WReSSe3 (P3m1)

This crystal was modelled from WMoSSe3 (P3m1; itself made from WSe2 by substitution) by replacing Mo by Re.

We optimised the atoms and lattice with plane-wave PBE+D3(BJ) in GPAW, keeping the symmetry.

Computing times, on virtual CPUs of a shared server
Method | k-points | One run
PBE+D3(BJ) (GPAW) | 12×12×3 | 2.7 min on 2 CPUs
r2SCAN (VASP) | 12×12×3 | not given
One run is the wall time to compute the 6-atom cell from scratch, at fixed geometry with those k-points, plus any analysis of its bands, orbitals and charges, which differs between methods.

A machine-learned potential finds that this structure, once disturbed, distorts and gains at least 28 meV per atom. The density of states is a broadened average over interpolated bands, and can be 20% or more from the value at the Fermi level itself. The formation energy's elemental references include the S8 molecule.

Method | Formation energy (eV/atom) | Volume per atom (Å³) | Density of states at E_F (states/eV per atom)
PBE+D3(BJ) | −0.422 | 18.74 | 0.46

It has no band gap in PBE+D3(BJ), and the states at the Fermi level are mainly Re d.

The crystal is trigonal (P3m1). Its primitive cell in extended XYZ format, in Å:
6
Lattice="1.6019 -2.7745 0 -3.2037 0 0 0 0 -12.6524" pbc="T T T"
S 0 0 -7.845
Se 0 -1.85 -1.473
Se 0 -1.85 -4.923
Se 0 0 -11.12
Re 0 0 -3.206
W 0 -1.85 -9.391